Relaxed structures: Fe2CoNi

Shear strain was applied to Fe2CoNi between [001] and [010]. The strain is the decrease of the right angle between them, in hundredths of a radian. Indices refer to the conventional cell of the ordered crystal (Pmm2). On the tetragonal axes of the simpler crystal in which Co and Ni aren't told apart, [001] is of the type <100> and [010] is of the type <100>. Only the atoms relaxed in the strained cells.

Fe2CoNi (Pmm2), +1.2% shear strain between [001] and [010], spin-polarized, relaxed in PBEsol (VASP):
{"group": "Pm", "cell": {"a": 4.951, "b": 3.489, "c": 7.457, "beta": 90.69}, "sites": [["Co", "1b", 0.0001, 0.5, 0.1684], ["Co", "1b", 0.4996, 0.5, 0.4986], ["Co", "1b", 0.5, 0.5, 0.1657], ["Fe", "1a", 0.2494, 0, 0.3336], ["Fe", "1a", 0.2508, 0, 0.6658], ["Fe", "1a", 0.2517, 0, 0.0012], ["Fe", "1a", 0.7484, 0, 0.6655], ["Fe", "1a", 0.749, 0, 0.3331], ["Fe", "1a", 0.7506, 0, 0.001], ["Ni", "1b", 0.0003, 0.5, 0.8328], ["Ni", "1b", 0.5003, 0.5, 0.8336], ["Ni", "1b", 0.9997, 0.5, 0.5007]]}

Fe2CoNi (Pmm2), +2.4% shear strain between [001] and [010], spin-polarized, relaxed in PBEsol (VASP):
{"group": "Pm", "cell": {"a": 4.951, "b": 3.489, "c": 7.457, "beta": 91.38}, "sites": [["Co", "1b", 0.0002, 0.5, 0.1684], ["Co", "1b", 0.4992, 0.5, 0.4986], ["Co", "1b", 0.5001, 0.5, 0.1657], ["Fe", "1a", 0.2486, 0, 0.3338], ["Fe", "1a", 0.2505, 0, 0.666], ["Fe", "1a", 0.2529, 0, 0.0013], ["Fe", "1a", 0.748, 0, 0.6652], ["Fe", "1a", 0.7481, 0, 0.3329], ["Fe", "1a", 0.7519, 0, 0.0009], ["Ni", "1b", 0.0006, 0.5, 0.8328], ["Ni", "1b", 0.5007, 0.5, 0.8336], ["Ni", "1b", 0.9993, 0.5, 0.5007]]}

Fe2CoNi (Pmm2), +3.6% shear strain between [001] and [010], spin-polarized, relaxed in PBEsol (VASP):
{"group": "Pm", "cell": {"a": 4.952, "b": 3.489, "c": 7.458, "beta": 92.06}, "sites": [["Co", "1b", 0.0003, 0.5, 0.1684], ["Co", "1b", 0.4987, 0.5, 0.4986], ["Co", "1b", 0.5001, 0.5, 0.1657], ["Fe", "1a", 0.2479, 0, 0.3341], ["Fe", "1a", 0.2502, 0, 0.6662], ["Fe", "1a", 0.2541, 0, 0.0014], ["Fe", "1a", 0.7473, 0, 0.3327], ["Fe", "1a", 0.7476, 0, 0.665], ["Fe", "1a", 0.7531, 0, 0.0008], ["Ni", "1b", 0.0009, 0.5, 0.8328], ["Ni", "1b", 0.501, 0.5, 0.8336], ["Ni", "1b", 0.9989, 0.5, 0.5007]]}
